Relaxed structures: Ru3Ni

Hydrostatic pressure was applied to Ru3Ni. The atoms and the lattice relaxed at each pressure.

Ru3Ni (Immm), at 1.5 GPa, relaxed in PBEsol (GPAW):
{"group": "Immm", "cell": {"a": 2.746, "b": 4.237, "c": 8.767}, "sites": [["Ni", "2d", 0, 0.5, 0], ["Ru", "2b", 0, 0.5, 0.5], ["Ru", "4i", 0, 0, 0.2749]]}

Ru3Ni (Immm), at 3 GPa, relaxed in PBEsol (GPAW):
{"group": "Immm", "cell": {"a": 2.742, "b": 4.23, "c": 8.749}, "sites": [["Ni", "2d", 0, 0.5, 0], ["Ru", "2b", 0, 0.5, 0.5], ["Ru", "4i", 0, 0, 0.2749]]}

Ru3Ni (Immm), at 4.5 GPa, relaxed in PBEsol (GPAW):
{"group": "Immm", "cell": {"a": 2.739, "b": 4.224, "c": 8.732}, "sites": [["Ni", "2d", 0, 0.5, 0], ["Ru", "2b", 0, 0.5, 0.5], ["Ru", "4i", 0, 0, 0.2748]]}
